Relaxed structures: CdZn3O4

Films of CdZn3O4 with (11-20) faces were cut to different thicknesses. Each has the bulk's composition, and bare surfaces. Indices refer to the conventional cell of the ordered crystal (P3m1). The in-plane lattice was held at the bulk's, and all atoms relaxed.

The (11-20) surface of CdZn3O4 (P3m1), 5.0 Å film, relaxed in PBE:
24
Lattice="11.0138 0 0 0 5.7981 0 0 0 16.3475" pbc="T T F"
O 9.184 4.984 6.308
O 6.081 2.824 6.546
Cd 8.165 3.131 6.461
O 0.773 2.881 6.568
O 3.434 4.843 6.575
Zn 10.971 4.59 6.729
Zn 2.619 3.137 6.771
Zn 5.271 4.521 6.778
Zn 2.758 0.064 8.174
Cd 8.334 0.069 8.174
Zn 5.467 1.823 8.174
Zn 0.1 1.873 8.174
O 3.437 1.942 8.174
O 9.139 2.092 8.174
O 6.091 5.719 8.174
O 0.739 5.769 8.174
Zn 2.619 3.137 9.577
Zn 5.271 4.521 9.569
Zn 10.971 4.59 9.619
O 6.081 2.824 9.801
O 0.773 2.881 9.78
O 3.434 4.843 9.773
Cd 8.165 3.131 9.886
O 9.184 4.984 10.04

The (11-20) surface of CdZn3O4 (P3m1), 6.7 Å film, relaxed in PBE:
32
Lattice="11.0138 0 0 0 5.7981 0 0 0 18.0213" pbc="T T F"
O 9.195 4.958 6.225
Cd 8.179 3.108 6.423
O 0.765 2.914 6.597
O 6.085 2.853 6.554
O 3.43 4.815 6.601
Zn 10.962 4.622 6.788
Zn 2.609 3.125 6.875
Zn 5.265 4.531 6.884
Cd 8.286 0.037 8.025
Zn 2.74 0.051 8.112
Zn 5.437 1.841 8.101
Zn 0.081 1.885 8.117
O 9.122 2.052 8.116
O 3.421 1.926 8.207
O 6.063 5.745 8.205
O 0.731 5.786 8.185
O 6.063 2.846 9.816
O 0.731 2.887 9.836
O 3.421 4.825 9.814
Zn 2.74 2.95 9.909
Zn 5.437 4.741 9.92
Zn 0.081 4.785 9.905
O 9.122 4.951 9.905
Cd 8.286 2.936 9.997
Zn 2.609 0.226 11.146
Zn 5.265 1.632 11.137
Zn 10.962 1.723 11.233
O 0.765 0.015 11.424
O 3.43 1.916 11.421
O 6.085 5.752 11.467
Cd 8.179 0.208 11.598
O 9.195 2.059 11.796

The (11-20) surface of CdZn3O4 (P3m1), 8.4 Å film, relaxed in PBE:
40
Lattice="11.0138 0 0 0 5.7981 0 0 0 19.695" pbc="T T F"
O 9.201 4.953 6.176
Cd 8.179 3.104 6.355
O 0.763 2.913 6.608
O 6.09 2.859 6.586
O 3.423 4.824 6.629
Zn 10.959 4.624 6.773
Zn 2.603 3.13 6.871
Zn 5.258 4.533 6.879
Cd 8.293 0.015 7.99
O 9.124 2.03 8.033
Zn 2.735 0.038 8.175
Zn 0.084 1.902 8.158
O 3.415 1.92 8.209
Zn 5.434 1.865 8.162
O 0.722 5.79 8.187
O 6.064 5.762 8.201
O 0.734 2.876 9.848
Zn 2.752 2.912 9.848
O 6 2.865 9.848
Cd 8.233 2.904 9.848
Zn 0.098 4.798 9.848
O 3.38 4.836 9.848
Zn 5.397 4.792 9.848
O 9.128 4.917 9.848
Zn 2.735 0.038 11.52
Zn 0.084 1.902 11.537
O 3.415 1.92 11.486
Zn 5.434 1.865 11.533
O 0.722 5.79 11.508
O 6.064 5.762 11.494
Cd 8.293 0.015 11.705
O 9.124 2.03 11.662
Zn 2.603 3.13 12.824
Zn 5.258 4.533 12.816
Zn 10.959 4.624 12.922
O 0.763 2.913 13.087
O 6.09 2.859 13.109
O 3.423 4.824 13.067
Cd 8.179 3.104 13.34
O 9.201 4.953 13.519
